Relaxed structures: WTiO4

In WTiO4, every Ti atom was replaced by V, Mo or Hf. Each began in the structure of WTiO4, and the atoms and the lattice relaxed within its symmetry.

WMoO4 (Pnc2), held on the lattice of WTiO4, relaxed in PBEsol (VASP):
{"group": "Pnc2", "cell": {"a": 4.946, "b": 4.622, "c": 5.627}, "sites": [["Mo", "2b", 0.5, 0, 0.8946], ["O", "4c", 0.1574, 0.2466, 0.3543], ["O", "4c", 0.3348, 0.7499, 0.1472], ["W", "2a", 0, 0, 0.1023]]}
